Computed properties of RbCoPBr (Cc)

RbCoPBr was derived from RbFePBr (Cc; itself made from KFeSe2 by substitution) by replacing Fe by Co.

We optimised the atoms and lattice with plane-wave PBEsol in VASP, keeping the symmetry.

Computing times, on virtual CPUs of a shared server
Method | k-points | One run
PBEsol (VASP) | 7×7×8 | 2.7 min on 12 CPUs
r2SCAN (VASP) | 7×7×8 | 11 min on 16 CPUs
One run is the wall time to compute the 8-atom cell from scratch, at fixed geometry with those k-points, plus any analysis of its bands, orbitals and charges, which differs between methods.

The formation energy's elemental references include the Br2 molecule and orthorhombic P. Bulk RbCoPBr was computed with parallel spins. At its relaxed geometry under PBEsol, one antiparallel start ends about 80 meV per magnetic atom higher, and no other order was tried.

The crystal is monoclinic (Cc). Its primitive cell in JSON:
{"lattice_angstrom": [[-1.2544, -5.7494, -3.8557], [-1.2544, 5.7494, -3.8557], [4.9858, 0.0, 0.0134]], "species": ["P", "P", "Co", "Co", "Br", "Br", "Rb", "Rb"], "fractional": [[0.7234, 0.8705, 0.3939], [0.8705, 0.7234, 0.8939], [0.9904, 0.991, 0.7426], [0.991, 0.9904, 0.2426], [0.0963, 0.3228, 0.1037], [0.3228, 0.0963, 0.6037], [0.3435, 0.6621, 0.7598], [0.6621, 0.3435, 0.2598]]}

Property | PBEsol
Band gap (eV) | 0.04
Formation energy (eV/atom) | −0.517
Spin moment per atom (μB) | 0.50
Volume per atom (Å³) | 27.61

The PBEsol gap is so narrow that the bands may be crossed or inverted. Local-orbital revPBE in the program SIESTA disagrees on the volume per atom, giving 31.87 Å³. The machine-learned potential MACE-MPA-0 has no result, as it relaxes the parent to another structure.